Relaxed structures: SrIn2P2

A uniaxial stress strained SrIn2P2 along [0001]. Positive strain is tensile. Indices refer to the conventional cell of the ordered crystal (P63/mmc). The atoms and the rest of the lattice relaxed, so that the only stress is the imposed one.

SrIn2P2 (P63/mmc), -3% uniaxial strain along [0001], relaxed in PBEsol (VASP):
{"group": "P6_3/mmc", "cell": {"a": 4.123, "c": 17.211}, "sites": [["In", "4f", "1/3", "2/3", 0.1708], ["P", "4f", "1/3", "2/3", 0.6075], ["Sr", "2a", 0, 0, 0]]}

SrIn2P2 (P63/mmc), -1.5% uniaxial strain along [0001], relaxed in PBEsol (VASP):
{"group": "P6_3/mmc", "cell": {"a": 4.107, "c": 17.477}, "sites": [["In", "4f", "1/3", "2/3", 0.1713], ["P", "4f", "1/3", "2/3", 0.6078], ["Sr", "2a", 0, 0, 0]]}

SrIn2P2 (P63/mmc), +1.5% uniaxial strain along [0001], relaxed in PBEsol (VASP):
{"group": "P6_3/mmc", "cell": {"a": 4.08, "c": 18.009}, "sites": [["In", "4f", "1/3", "2/3", 0.1724], ["P", "4f", "1/3", "2/3", 0.6085], ["Sr", "2a", 0, 0, 0]]}

SrIn2P2 (P63/mmc), +3% uniaxial strain along [0001], relaxed in PBEsol (VASP):
{"group": "P6_3/mmc", "cell": {"a": 4.068, "c": 18.276}, "sites": [["In", "4f", "1/3", "2/3", 0.1728], ["P", "4f", "1/3", "2/3", 0.6088], ["Sr", "2a", 0, 0, 0]]}

SrIn2P2 (P63/mmc), +3% uniaxial strain along [0001], other dimensions held, relaxed in PBEsol (VASP):
{"group": "P6_3/mmc", "cell": {"a": 4.093, "c": 18.276}, "sites": [["In", "4f", "1/3", "2/3", 0.1726], ["P", "4f", "1/3", "2/3", 0.6089], ["Sr", "2a", 0, 0, 0]]}
